Relaxed structures: Hf4AlC2Se

Biaxial strain was applied to Hf4AlC2Se in the (0001) plane. Positive strain is tensile. Indices refer to the conventional cell of the ordered crystal (P-6m2). The atoms and the rest of the lattice relaxed, so that the only stress is the imposed one.

Hf4AlC2Se (P-6m2), relaxed in PBEsol (Quantum ESPRESSO):
{"group": "P-6m2", "cell": {"a": 3.321, "c": 13.302}, "sites": [["Al", "1a", 0, 0, 0], ["C", "2i", "2/3", "1/3", 0.2641], ["Hf", "2g", 0, 0, 0.355], ["Hf", "2h", "1/3", "2/3", 0.1727], ["Se", "1d", "1/3", "2/3", 0.5]]}

Hf4AlC2Se (P-6m2), relaxed in SG4 (VASP):
{"group": "P-6m2", "cell": {"a": 3.316, "c": 13.314}, "sites": [["Al", "1a", 0, 0, 0], ["C", "2i", "2/3", "1/3", 0.2644], ["Hf", "2g", 0, 0, 0.3553], ["Hf", "2h", "1/3", "2/3", 0.1732], ["Se", "1d", "1/3", "2/3", 0.5]]}

Hf4AlC2Se (P-6m2), -0.75% biaxial strain in the (0001) plane, relaxed in r2SCAN (VASP):
{"group": "P-6m2", "cell": {"a": 3.319, "c": 13.394}, "sites": [["Al", "1a", 0, 0, 0], ["C", "2i", "2/3", "1/3", 0.2645], ["Hf", "2g", 0, 0, 0.3543], ["Hf", "2h", "1/3", "2/3", 0.1723], ["Se", "1d", "1/3", "2/3", 0.5]]}

Hf4AlC2Se (P-6m2), -0.75% biaxial strain in the (0001) plane, relaxed in PBEsol (Quantum ESPRESSO):
{"group": "P-6m2", "cell": {"a": 3.296, "c": 13.365}, "sites": [["Al", "1a", 0, 0, 0], ["C", "2i", "2/3", "1/3", 0.2639], ["Hf", "2g", 0, 0, 0.3552], ["Hf", "2h", "1/3", "2/3", 0.1726], ["Se", "1d", "1/3", "2/3", 0.5]]}

Hf4AlC2Se (P-6m2), -0.75% biaxial strain in the (0001) plane, relaxed in SG4 (VASP):
{"group": "P-6m2", "cell": {"a": 3.291, "c": 13.376}, "sites": [["Al", "1a", 0, 0, 0], ["C", "2i", "2/3", "1/3", 0.2642], ["Hf", "2g", 0, 0, 0.3555], ["Hf", "2h", "1/3", "2/3", 0.1731], ["Se", "1d", "1/3", "2/3", 0.5]]}

Hf4AlC2Se (P-6m2), +0.75% biaxial strain in the (0001) plane, relaxed in r2SCAN (VASP):
{"group": "P-6m2", "cell": {"a": 3.37, "c": 13.281}, "sites": [["Al", "1a", 0, 0, 0], ["C", "2i", "2/3", "1/3", 0.2649], ["Hf", "2g", 0, 0, 0.3541], ["Hf", "2h", "1/3", "2/3", 0.1725], ["Se", "1d", "1/3", "2/3", 0.5]]}

Hf4AlC2Se (P-6m2), +0.75% biaxial strain in the (0001) plane, relaxed in PBEsol (Quantum ESPRESSO):
{"group": "P-6m2", "cell": {"a": 3.346, "c": 13.243}, "sites": [["Al", "1a", 0, 0, 0], ["C", "2i", "2/3", "1/3", 0.2643], ["Hf", "2g", 0, 0, 0.3549], ["Hf", "2h", "1/3", "2/3", 0.1729], ["Se", "1d", "1/3", "2/3", 0.5]]}

Hf4AlC2Se (P-6m2), +0.75% biaxial strain in the (0001) plane, relaxed in SG4 (VASP):
{"group": "P-6m2", "cell": {"a": 3.341, "c": 13.255}, "sites": [["Al", "1a", 0, 0, 0], ["C", "2i", "2/3", "1/3", 0.2645], ["Hf", "2g", 0, 0, 0.3552], ["Hf", "2h", "1/3", "2/3", 0.1734], ["Se", "1d", "1/3", "2/3", 0.5]]}

Hf4AlC2Se (P-6m2), +1.5% biaxial strain in the (0001) plane, relaxed in r2SCAN (VASP):
{"group": "P-6m2", "cell": {"a": 3.395, "c": 13.226}, "sites": [["Al", "1a", 0, 0, 0], ["C", "2i", "2/3", "1/3", 0.2651], ["Hf", "2g", 0, 0, 0.3539], ["Hf", "2h", "1/3", "2/3", 0.1726], ["Se", "1d", "1/3", "2/3", 0.5]]}

Hf4AlC2Se (P-6m2), +1.5% biaxial strain in the (0001) plane, relaxed in PBEsol (Quantum ESPRESSO):
{"group": "P-6m2", "cell": {"a": 3.371, "c": 13.183}, "sites": [["Al", "1a", 0, 0, 0], ["C", "2i", "2/3", "1/3", 0.2644], ["Hf", "2g", 0, 0, 0.3548], ["Hf", "2h", "1/3", "2/3", 0.173], ["Se", "1d", "1/3", "2/3", 0.5]]}

Hf4AlC2Se (P-6m2), +1.5% biaxial strain in the (0001) plane, relaxed in SG4 (VASP):
{"group": "P-6m2", "cell": {"a": 3.365, "c": 13.196}, "sites": [["Al", "1a", 0, 0, 0], ["C", "2i", "2/3", "1/3", 0.2647], ["Hf", "2g", 0, 0, 0.3551], ["Hf", "2h", "1/3", "2/3", 0.1735], ["Se", "1d", "1/3", "2/3", 0.5]]}

Hf4AlC2Se (P-6m2), +1.5% biaxial strain in the (0001) plane, other dimensions held, relaxed in r2SCAN (VASP):
{"group": "P-6m2", "cell": {"a": 3.395, "c": 13.337}, "sites": [["Al", "1a", 0, 0, 0], ["C", "2i", "2/3", "1/3", 0.2655], ["Hf", "2g", 0, 0, 0.354], ["Hf", "2h", "1/3", "2/3", 0.1735], ["Se", "1d", "1/3", "2/3", 0.5]]}

Hf4AlC2Se (P-6m2), +1.5% biaxial strain in the (0001) plane, other dimensions held, relaxed in PBEsol (Quantum ESPRESSO):
{"group": "P-6m2", "cell": {"a": 3.371, "c": 13.302}, "sites": [["Al", "1a", 0, 0, 0], ["C", "2i", "2/3", "1/3", 0.2649], ["Hf", "2g", 0, 0, 0.3549], ["Hf", "2h", "1/3", "2/3", 0.174], ["Se", "1d", "1/3", "2/3", 0.5]]}

Hf4AlC2Se (P-6m2), +1.5% biaxial strain in the (0001) plane, other dimensions held, relaxed in SG4 (VASP):
{"group": "P-6m2", "cell": {"a": 3.365, "c": 13.314}, "sites": [["Al", "1a", 0, 0, 0], ["C", "2i", "2/3", "1/3", 0.2651], ["Hf", "2g", 0, 0, 0.3552], ["Hf", "2h", "1/3", "2/3", 0.1744], ["Se", "1d", "1/3", "2/3", 0.5]]}
